Relaxed structures: U2TlSe6

Biaxial strain was applied to U2TlSe6 in the (001) plane. Positive strain is tensile. The atoms and the rest of the lattice relaxed, so that the only stress is the imposed one.

U2TlSe6 (Immm), +1.2% biaxial strain in the (001) plane, spin-polarized, relaxed in PBEsol:
{"group": "Immm", "cell": {"a": 3.951, "b": 5.551, "c": 21.179}, "sites": [["Se", "4i", 0, 0, 0.2235], ["Se", "8l", 0, 0.2511, 0.3925], ["Tl", "2a", 0, 0, 0], ["U", "4j", 0, 0.5, 0.1804]]}

U2TlSe6 (Immm), +1.2% biaxial strain in the (001) plane, spin-polarized, relaxed in r2SCAN:
{"group": "Immm", "cell": {"a": 4.147, "b": 5.596, "c": 21.814}, "sites": [["Se", "4i", 0, 0, 0.2281], ["Se", "8l", 0, 0.2389, 0.3953], ["Tl", "2a", 0, 0, 0], ["U", "4j", 0, 0.5, 0.1792]]}

U2TlSe6 (Immm), +2.4% biaxial strain in the (001) plane, spin-polarized, relaxed in PBEsol:
{"group": "Immm", "cell": {"a": 3.998, "b": 5.617, "c": 20.935}, "sites": [["Se", "4i", 0, 0, 0.2237], ["Se", "8l", 0, 0.2492, 0.3926], ["Tl", "2a", 0, 0, 0], ["U", "4j", 0, 0.5, 0.1801]]}

U2TlSe6 (Immm), +2.4% biaxial strain in the (001) plane, spin-polarized, relaxed in r2SCAN (doubtful):
{"group": "Immm", "cell": {"a": 4.196, "b": 5.663, "c": 21.547}, "sites": [["Se", "4i", 0, 0, 0.2277], ["Se", "8l", 0, 0.2344, 0.3956], ["Tl", "2a", 0, 0, 0], ["U", "4j", 0, 0.5, 0.1793]]}

U2TlSe6 (Immm), +3.6% biaxial strain in the (001) plane, spin-polarized, relaxed in PBEsol:
{"group": "Immm", "cell": {"a": 4.045, "b": 5.683, "c": 20.672}, "sites": [["Se", "4i", 0, 0, 0.2237], ["Se", "8l", 0, 0.2466, 0.3929], ["Tl", "2a", 0, 0, 0], ["U", "4j", 0, 0.5, 0.1798]]}

U2TlSe6 (Immm), +3.6% biaxial strain in the (001) plane, spin-polarized, relaxed in r2SCAN (doubtful):
{"group": "Immm", "cell": {"a": 4.245, "b": 5.729, "c": 21.28}, "sites": [["Se", "4i", 0, 0, 0.2269], ["Se", "8l", 0, 0.2285, 0.3963], ["Tl", "2a", 0, 0, 0], ["U", "4j", 0, 0.5, 0.1797]]}

U2TlSe6 (Immm), +3.6% biaxial strain in the (001) plane, other dimensions held, spin-polarized, relaxed in PBEsol:
{"group": "Immm", "cell": {"a": 4.045, "b": 5.683, "c": 21.419}, "sites": [["Se", "4i", 0, 0, 0.2252], ["Se", "8l", 0, 0.248, 0.3899], ["Tl", "2a", 0, 0, 0], ["U", "4j", 0, 0.5, 0.1809]]}

U2TlSe6 (Immm), +3.6% biaxial strain in the (001) plane, other dimensions held, spin-polarized, relaxed in r2SCAN (doubtful):
{"group": "Immm", "cell": {"a": 4.245, "b": 5.729, "c": 22.077}, "sites": [["Se", "4i", 0, 0, 0.225], ["Se", "8l", 0, 0.2078, 0.3974], ["Tl", "2a", 0, 0, 0], ["U", "4j", 0, 0.5, 0.1842]]}
